Relaxed structures: BP

A uniaxial stress strained BP along [110]. Positive strain is tensile. The atoms and the rest of the lattice relaxed, so that the only stress is the imposed one.

BP (F-43m), relaxed in optPBE-vdW (VASP):
{"group": "F-43m", "cell": {"a": 4.564}, "sites": [["B", "4a", 0, 0, 0], ["P", "4c", 0.25, 0.25, 0.25]]}

BP (F-43m), relaxed in r2SCAN+D3(BJ)-ATM (our DFT code):
{"group": "F-43m", "cell": {"a": 4.523}, "sites": [["B", "4a", 0, 0, 0], ["P", "4c", 0.25, 0.25, 0.25]]}

BP (F-43m), relaxed in PBE0 (VASP):
{"group": "F-43m", "cell": {"a": 4.517}, "sites": [["B", "4a", 0, 0, 0], ["P", "4c", 0.25, 0.25, 0.25]]}

BP (F-43m), relaxed in LDA (SIESTA):
{"group": "F-43m", "cell": {"a": 4.518}, "sites": [["B", "4a", 0, 0, 0], ["P", "4d", 0.25, 0.25, 0.75]]}

BP (F-43m), -2% uniaxial strain along [110], relaxed in optPBE-vdW (VASP):
{"group": "Imm2", "cell": {"a": 3.163, "b": 3.228, "c": 4.582}, "sites": [["B", "2a", 0, 0, 0.9992], ["P", "2b", 0, 0.5, 0.7508]]}

BP (F-43m), -2% uniaxial strain along [110], relaxed in BLYP (our DFT code):
{"group": "Imm2", "cell": {"a": 3.185, "b": 3.251, "c": 4.612}, "sites": [["B", "2a", 0, 0, 0.9993], ["P", "2b", 0, 0.5, 0.7507]]}

BP (F-43m), -2% uniaxial strain along [110], relaxed in r2SCAN+D3(BJ)-ATM (our DFT code):
{"group": "Imm2", "cell": {"a": 3.134, "b": 3.199, "c": 4.541}, "sites": [["B", "2a", 0, 0, 0.9991], ["P", "2b", 0, 0.5, 0.7509]]}

BP (F-43m), -2% uniaxial strain along [110], relaxed in PBE0 (VASP):
{"group": "Imm2", "cell": {"a": 3.13, "b": 3.195, "c": 4.536}, "sites": [["B", "2a", 0, 0, 0.0009], ["P", "2b", 0, 0.5, 0.2491]]}

BP (F-43m), -2% uniaxial strain along [110], relaxed in HSE06 (VASP):
{"group": "Imm2", "cell": {"a": 3.131, "b": 3.196, "c": 4.537}, "sites": [["B", "2a", 0, 0, 0.9991], ["P", "2b", 0, 0.5, 0.7509]]}

BP (F-43m), -2% uniaxial strain along [110], relaxed in LDA (SIESTA):
{"group": "Imm2", "cell": {"a": 3.131, "b": 3.196, "c": 4.539}, "sites": [["B", "2a", 0, 0, 0.999], ["P", "2b", 0, 0.5, 0.751]]}

BP (F-43m), -1% uniaxial strain along [110], relaxed in optPBE-vdW (VASP):
{"group": "Imm2", "cell": {"a": 3.195, "b": 3.228, "c": 4.573}, "sites": [["B", "2a", 0, 0, 0.9996], ["P", "2b", 0, 0.5, 0.7504]]}

BP (F-43m), -1% uniaxial strain along [110], relaxed in BLYP (our DFT code):
{"group": "Imm2", "cell": {"a": 3.217, "b": 3.25, "c": 4.604}, "sites": [["B", "2a", 0, 0, 0.0003], ["P", "2b", 0, 0.5, 0.2497]]}

BP (F-43m), -1% uniaxial strain along [110], relaxed in r2SCAN+D3(BJ)-ATM (our DFT code):
{"group": "Imm2", "cell": {"a": 3.166, "b": 3.198, "c": 4.532}, "sites": [["B", "2a", 0, 0, 0.9996], ["P", "2b", 0, 0.5, 0.7504]]}

BP (F-43m), -1% uniaxial strain along [110], relaxed in PBE0 (VASP):
{"group": "Imm2", "cell": {"a": 3.162, "b": 3.195, "c": 4.527}, "sites": [["B", "2a", 0, 0, 0.9996], ["P", "2b", 0, 0.5, 0.7504]]}

BP (F-43m), -1% uniaxial strain along [110], relaxed in HSE06 (VASP):
{"group": "Imm2", "cell": {"a": 3.163, "b": 3.196, "c": 4.528}, "sites": [["B", "2a", 0, 0, 0.9996], ["P", "2b", 0, 0.5, 0.7504]]}

BP (F-43m), -1% uniaxial strain along [110], relaxed in LDA (SIESTA):
{"group": "Imm2", "cell": {"a": 3.163, "b": 3.195, "c": 4.529}, "sites": [["B", "2a", 0, 0, 0.0005], ["P", "2b", 0, 0.5, 0.2495]]}

BP (F-43m), +1% uniaxial strain along [110], relaxed in optPBE-vdW (VASP):
{"group": "Imm2", "cell": {"a": 3.227, "b": 3.259, "c": 4.555}, "sites": [["B", "2a", 0, 0, 0.0004], ["P", "2b", 0, 0.5, 0.2496]]}

BP (F-43m), +1% uniaxial strain along [110], relaxed in BLYP (our DFT code):
{"group": "Imm2", "cell": {"a": 3.249, "b": 3.282, "c": 4.588}, "sites": [["B", "2a", 0, 0, 0.0003], ["P", "2b", 0, 0.5, 0.2497]]}

BP (F-43m), +1% uniaxial strain along [110], relaxed in r2SCAN+D3(BJ)-ATM (our DFT code):
{"group": "Imm2", "cell": {"a": 3.198, "b": 3.23, "c": 4.513}, "sites": [["B", "2a", 0, 0, 0.0004], ["P", "2b", 0, 0.5, 0.2496]]}

BP (F-43m), +1% uniaxial strain along [110], relaxed in PBE0 (VASP):
{"group": "Imm2", "cell": {"a": 3.194, "b": 3.226, "c": 4.508}, "sites": [["B", "2a", 0, 0, 0.0004], ["P", "2b", 0, 0.5, 0.2496]]}

BP (F-43m), +1% uniaxial strain along [110], relaxed in HSE06 (VASP):
{"group": "Imm2", "cell": {"a": 3.195, "b": 3.227, "c": 4.509}, "sites": [["B", "2a", 0, 0, 0.9996], ["P", "2b", 0, 0.5, 0.7504]]}

BP (F-43m), +1% uniaxial strain along [110], relaxed in LDA (SIESTA):
{"group": "Imm2", "cell": {"a": 3.194, "b": 3.227, "c": 4.508}, "sites": [["B", "2a", 0, 0, 0.9995], ["P", "2b", 0, 0.5, 0.7505]]}

BP (F-43m), +2% uniaxial strain along [110], relaxed in optPBE-vdW (VASP):
{"group": "Imm2", "cell": {"a": 3.226, "b": 3.292, "c": 4.545}, "sites": [["B", "2a", 0, 0, 0.9993], ["P", "2b", 0, 0.5, 0.7507]]}

BP (F-43m), +2% uniaxial strain along [110], relaxed in BLYP (our DFT code):
{"group": "Imm2", "cell": {"a": 3.249, "b": 3.315, "c": 4.58}, "sites": [["B", "2a", 0, 0, 0.9995], ["P", "2b", 0, 0.5, 0.7505]]}

BP (F-43m), +2% uniaxial strain along [110], relaxed in r2SCAN+D3(BJ)-ATM (our DFT code):
{"group": "Imm2", "cell": {"a": 3.197, "b": 3.262, "c": 4.504}, "sites": [["B", "2a", 0, 0, 0.9992], ["P", "2b", 0, 0.5, 0.7508]]}

BP (F-43m), +2% uniaxial strain along [110], relaxed in PBE0 (VASP):
{"group": "Imm2", "cell": {"a": 3.193, "b": 3.258, "c": 4.498}, "sites": [["B", "2a", 0, 0, 0.9992], ["P", "2b", 0, 0.5, 0.7508]]}

BP (F-43m), +2% uniaxial strain along [110], relaxed in HSE06 (VASP):
{"group": "Imm2", "cell": {"a": 3.194, "b": 3.259, "c": 4.5}, "sites": [["B", "2a", 0, 0, 0.9992], ["P", "2b", 0, 0.5, 0.7508]]}

BP (F-43m), +2% uniaxial strain along [110], relaxed in LDA (SIESTA):
{"group": "Imm2", "cell": {"a": 3.194, "b": 3.259, "c": 4.497}, "sites": [["B", "2a", 0, 0, 0.001], ["P", "2b", 0, 0.5, 0.249]]}

BP (F-43m), +2% uniaxial strain along [110], other dimensions held, relaxed in optPBE-vdW (VASP):
{"group": "Imm2", "cell": {"a": 3.227, "b": 3.292, "c": 4.564}, "sites": [["B", "2a", 0, 0, 0.0007], ["P", "2b", 0, 0.5, 0.2493]]}

BP (F-43m), +2% uniaxial strain along [110], other dimensions held, relaxed in BLYP (our DFT code):
{"group": "Imm2", "cell": {"a": 3.25, "b": 3.315, "c": 4.596}, "sites": [["B", "2a", 0, 0, 0.0005], ["P", "2b", 0, 0.5, 0.2495]]}

BP (F-43m), +2% uniaxial strain along [110], other dimensions held, relaxed in r2SCAN+D3(BJ)-ATM (our DFT code):
{"group": "Imm2", "cell": {"a": 3.198, "b": 3.262, "c": 4.523}, "sites": [["B", "2a", 0, 0, 0.9993], ["P", "2b", 0, 0.5, 0.7507]]}

BP (F-43m), +2% uniaxial strain along [110], other dimensions held, relaxed in PBE0 (VASP):
{"group": "Imm2", "cell": {"a": 3.194, "b": 3.258, "c": 4.517}, "sites": [["B", "2a", 0, 0, 0.0008], ["P", "2b", 0, 0.5, 0.2492]]}

BP (F-43m), +2% uniaxial strain along [110], other dimensions held, relaxed in HSE06 (VASP):
{"group": "Imm2", "cell": {"a": 3.195, "b": 3.259, "c": 4.519}, "sites": [["B", "2a", 0, 0, 0.0008], ["P", "2b", 0, 0.5, 0.2492]]}

BP (F-43m), +2% uniaxial strain along [110], other dimensions held, relaxed in LDA (SIESTA):
{"group": "Imm2", "cell": {"a": 3.195, "b": 3.259, "c": 4.518}, "sites": [["B", "2a", 0, 0, 0.9991], ["P", "2b", 0, 0.5, 0.7509]]}
